Computed properties of V3WAl2C2 (P3m1)

The starting structure is a calculated one, made by putting other elements into a structure from the Materials Project or the Crystallography Open Database and relaxing it with the learned potential PET-OMat.

Structure relaxed by r2SCAN in our DFT code. Relaxed separately: PBEsol (our DFT code).

Computing times, on virtual CPUs of a shared AMD EPYC server
Method | k-points | One run
r2SCAN (our DFT code) | 15×15×3 | 54 s on 1 CPU
PBEsol (our DFT code) | 15×15×3 | 40 s on 1 CPU
MS-PBEl (VASP) | 15×15×3 | not given
r2SCAN+SOC (our DFT code) | 15×15×3 | 3 min on 1 CPU
HSE06 (our DFT code) | 12×12×3 | 68 s on 4 CPUs
One run is the wall time to compute the 8-atom cell from scratch, at fixed geometry with those k-points, plus any analysis of its bands, orbitals and charges, which differs between methods.

The formation energy's elemental references include diamond-cubic C. The resistivity is only the part that phonons cause in a perfect, ordered crystal, by the Boltzmann equation with harmonic phonons and no thermal expansion. In tests, half of 74 compounds measured 1.1 to 2 times r2SCAN's value, or 1.2 to 2.1 times PBEsol's, in part from their defects. A quarter measured more, carbides often several times as much, and a few about a third less than was computed. Spin-orbit coupling is left out, and can matter with W: in tests with Ta, W, Re, Ir and Pt, leaving it out put the resistivity 4 to 36% low. The mean over directions is the inverse of the mean conductivity, and is near a polycrystal's value.

Trigonal, P3m1 (No. 156), with a = 2.921 Å, c = 13.207 Å
C 1c (2/3, 1/3, 0.4089), 1c (2/3, 1/3, 0.9186)
Al 1a (0, 0, 0.6547), 1b (1/3, 2/3, 0.1628)
V 1a (0, 0, 0.0008), 1a (0, 0, 0.3252), 1b (1/3, 2/3, 0.4928)
W 1b (1/3, 2/3, 0.8224)

Formation energy (eV/atom): r2SCAN gives −0.487, PBEsol gives −0.466
Volume per atom (Å³): r2SCAN gives 12.20, PBEsol gives 12.06
Resistivity from phonons at 300 K (mean over directions), in μΩ cm: r2SCAN gives 20.3, PBEsol gives 17.2
Bulk modulus (GPa): PBEsol gives 193

It has no band gap in r2SCAN, and the states at the Fermi level are mainly V d. It has none in HSE06 either.

At 0 K, r2SCAN finds no imaginary vibration in a supercell of 400 atoms.